Relaxed structures: Nb2Mo2S7Se

In Nb2Mo2S7Se, one S atom in 14 (site 2 of 7) was replaced by N, Br or Sb. All runs used one cell of 24 atoms, in which the atoms and the lattice relaxed.

Nb2Mo2S7Se (Pm), relaxed in HSE06+D3(BJ):
{"group": "Pm", "cell": {"a": 5.573, "b": 3.218, "c": 11.826, "beta": 90.24}, "sites": [["Mo", "1b", 0.1664, 0.5, 0.7541], ["Mo", "1b", 0.836, 0.5, 0.2487], ["Nb", "1a", 0.3266, 0, 0.2484], ["Nb", "1a", 0.671, 0, 0.755], ["S", "1a", 0.3291, 0, 0.6257], ["S", "1a", 0.3296, 0, 0.8826], ["S", "1a", 0.6701, 0, 0.1204], ["S", "1a", 0.6716, 0, 0.3762], ["S", "1b", 0.1593, 0.5, 0.1169], ["S", "1b", 0.1628, 0.5, 0.3796], ["S", "1b", 0.8404, 0.5, 0.8836], ["Se", "1b", 0.8372, 0.5, 0.6088]]}

N substituting for S (site 2 of 7) in Nb2Mo2S7Se (Pm), 1 in 14, relaxed in r2SCAN+D3(BJ):
24
Lattice="0 -6.5124 0 5.6456 3.2562 -0.0324 -0.0716 -3.2562 12.312" pbc="T T T"
S 0.922 -4.884 1.494
S 3.805 -3.256 1.477
S 0.92 -1.628 1.493
S 3.805 0 1.477
Nb 1.891 -3.255 3.015
Mo 4.724 -1.628 3.008
Nb 1.891 -0.001 3.015
Mo 4.725 1.628 3.012
S 3.813 -3.256 4.538
S 3.813 -0.001 4.538
Se 0.945 -4.884 4.759
Se 0.95 -1.628 4.755
S 4.64 -4.884 7.537
S 4.628 -1.628 7.71
S 1.767 -6.516 7.803
S 1.767 -3.253 7.803
Mo 0.733 -8.14 9.313
Nb 3.769 -6.458 9.303
Mo 0.809 -4.884 9.306
Nb 3.769 -3.311 9.303
N 4.628 -4.884 10.206
S 1.768 -6.518 10.814
S 1.768 -3.251 10.814
S 4.642 -1.628 10.863

N substituting for S (site 2 of 7) in Nb2Mo2S7Se (Pm), 1 in 14, relaxed in rVV10:
24
Lattice="0 -6.599 0 5.7212 3.2995 -0.035 -0.0778 -3.2995 12.3831" pbc="T T T"
S 0.93 -4.949 1.485
S 3.851 -3.298 1.462
S 0.928 -1.65 1.489
S 3.851 -0.002 1.462
Nb 1.918 -3.302 3.026
Mo 4.78 -1.65 3.02
Nb 1.918 0.003 3.026
Mo 4.776 1.65 3.025
S 3.858 -3.298 4.576
S 3.858 -0.002 4.576
Se 0.955 -4.949 4.808
Se 0.959 -1.65 4.8
S 4.697 -4.949 7.568
S 4.687 -1.65 7.75
S 1.791 -6.603 7.835
S 1.791 -3.296 7.835
Mo 0.75 -8.249 9.368
Nb 3.809 -6.544 9.36
Mo 0.827 -4.949 9.362
Nb 3.809 -3.354 9.36
N 4.691 -4.949 10.259
S 1.79 -6.604 10.895
S 1.79 -3.294 10.895
S 4.706 -1.65 10.935

N substituting for S (site 2 of 7) in Nb2Mo2S7Se (Pm), 1 in 14, relaxed in HSE06+D3(BJ):
24
Lattice="0 -6.3994 0 5.5417 3.1997 -0.0366 -0.0817 -3.1997 11.8948" pbc="T T T"
S 0.896 -1.6 1.335
S 0.889 -4.8 1.416
S 3.727 -3.225 1.385
S 3.727 0.025 1.385
Nb 1.827 -3.142 2.912
Mo 4.592 -1.6 2.908
Nb 1.827 -0.057 2.912
Mo 4.681 1.6 2.91
S 3.732 -3.22 4.429
S 3.732 0.021 4.429
Se 0.909 -4.8 4.624
Se 0.94 -1.6 4.701
S 4.553 -4.8 7.233
S 4.543 -1.6 7.38
S 1.733 -6.404 7.487
S 1.733 -3.195 7.487
Mo 0.713 -7.999 8.991
Nb 3.708 -6.346 8.984
Mo 0.788 -4.8 8.984
Nb 3.708 -3.253 8.984
N 4.536 -4.8 9.912
S 1.734 -6.404 10.486
S 1.734 -3.195 10.486
S 4.559 -1.6 10.54

Br substituting for S (site 2 of 7) in Nb2Mo2S7Se (Pm), 1 in 14, relaxed in r2SCAN+D3(BJ):
24
Lattice="0 -6.558 0 5.6863 3.279 0.0037 0.005 -3.279 12.3678" pbc="T T T"
S 3.825 -3.29 1.538
S 0.922 -1.64 1.527
S 3.825 0.011 1.538
S 0.929 -4.919 1.557
Nb 1.894 -3.26 3.057
Mo 4.726 -1.64 3.065
Nb 1.894 -0.019 3.057
Mo 4.752 1.64 3.065
S 3.817 -3.285 4.586
S 3.817 0.005 4.586
Se 0.922 -4.919 4.768
Se 0.923 -1.64 4.793
S 1.875 -6.569 7.723
S 1.875 -3.268 7.723
S 4.751 -1.64 7.693
S 4.766 -4.919 7.777
Nb 3.785 -6.592 9.25
Mo 0.94 -4.919 9.239
Nb 3.785 -3.245 9.25
Mo 0.979 -8.198 9.261
S 1.875 -6.551 10.777
S 1.875 -3.286 10.777
S 4.774 -1.64 10.807
Br 4.767 -4.919 11.044

Br substituting for S (site 2 of 7) in Nb2Mo2S7Se (Pm), 1 in 14, relaxed in rVV10:
24
Lattice="0 -6.6469 0 5.7617 3.3234 0.0037 0.005 -3.3234 12.4693" pbc="T T T"
S 3.878 -3.331 1.533
S 0.939 -1.662 1.535
S 3.878 0.008 1.533
S 0.946 -4.985 1.553
Nb 1.929 -3.314 3.077
Mo 4.795 -1.662 3.086
Nb 1.929 -0.01 3.077
Mo 4.807 1.662 3.086
S 3.87 -3.326 4.633
S 3.87 0.002 4.633
Se 0.941 -4.985 4.827
Se 0.94 -1.662 4.84
S 4.808 -1.662 7.746
S 1.897 -6.658 7.776
S 4.823 -4.985 7.835
S 1.897 -3.313 7.776
Mo 0.991 -8.309 9.339
Nb 3.83 -6.684 9.327
Mo 0.949 -4.985 9.316
Nb 3.83 -3.287 9.327
S 1.897 -6.64 10.88
S 1.897 -3.33 10.88
S 4.832 -1.662 10.907
Br 4.825 -4.985 11.153

Br substituting for S (site 2 of 7) in Nb2Mo2S7Se (Pm), 1 in 14, relaxed in HSE06+D3(BJ):
24
Lattice="0 -6.4334 0 5.5733 3.2167 -0.0019 -0.0069 -3.2167 11.9392" pbc="T T T"
S 3.739 -3.25 1.44
S 0.903 -1.608 1.37
S 3.739 0.033 1.44
S 0.902 -4.825 1.464
Nb 1.828 -3.156 2.951
Mo 4.601 -1.608 2.958
Nb 1.828 -0.061 2.951
Mo 4.693 1.608 2.958
S 3.736 -3.239 4.476
S 3.736 0.022 4.476
Se 0.89 -4.825 4.643
Se 0.911 -1.608 4.726
S 1.832 -6.441 7.405
S 4.665 -4.825 7.434
S 1.832 -3.209 7.405
S 4.655 -1.608 7.366
Mo 0.951 -8.042 8.936
Nb 3.71 -6.465 8.922
Mo 0.916 -4.825 8.921
Nb 3.71 -3.185 8.922
S 1.835 -6.426 10.455
S 1.835 -3.224 10.455
S 4.676 -1.608 10.485
Br 4.672 -4.825 10.691

Sb substituting for S (site 2 of 7) in Nb2Mo2S7Se (Pm), 1 in 14, relaxed in r2SCAN+D3(BJ):
24
Lattice="0 -6.5103 0 5.6546 3.2552 -0.0184 -0.0424 -3.2552 12.3942" pbc="T T T"
S 0.853 -4.883 1.539
S 3.769 -3.241 1.514
S 0.877 -1.628 1.516
S 3.769 -0.014 1.514
Nb 1.85 -3.253 3.043
Nb 1.85 -0.003 3.043
Mo 4.674 1.628 3.031
Mo 4.668 -1.628 3.065
S 3.759 -3.263 4.583
S 3.759 0.008 4.583
Se 0.888 -4.883 4.788
Se 0.882 -1.628 4.777
S 1.854 -6.531 7.716
S 4.725 -4.883 7.675
S 1.854 -3.235 7.716
S 4.692 -1.628 7.681
Mo 0.902 -8.138 9.239
Nb 3.774 -6.478 9.218
Mo 0.925 -4.883 9.241
Nb 3.774 -3.288 9.218
S 1.849 -6.493 10.772
S 1.849 -3.272 10.772
S 4.749 -1.628 10.789
Sb 4.802 -4.883 11.477

Sb substituting for S (site 2 of 7) in Nb2Mo2S7Se (Pm), 1 in 14, relaxed in rVV10:
24
Lattice="0 -6.6029 0 5.7308 3.3014 -0.0155 -0.036 -3.3014 12.6088" pbc="T T T"
S 0.886 -4.952 1.596
S 3.824 -3.295 1.562
S 0.899 -1.651 1.563
S 3.824 -0.007 1.562
Nb 1.886 -3.293 3.116
Mo 4.736 -1.651 3.135
Nb 1.886 -0.008 3.116
Mo 4.748 1.651 3.106
S 3.818 -3.308 4.679
S 3.818 0.007 4.679
Se 0.909 -4.952 4.889
Se 0.904 -1.651 4.887
S 1.878 -6.623 7.834
S 4.786 -4.952 7.792
S 1.878 -3.281 7.834
S 4.754 -1.651 7.799
Mo 0.911 -8.254 9.378
Nb 3.824 -6.571 9.356
Mo 0.936 -4.952 9.382
Nb 3.824 -3.334 9.356
S 1.873 -6.585 10.938
S 1.873 -3.32 10.938
S 4.809 -1.651 10.955
Sb 4.852 -4.952 11.667
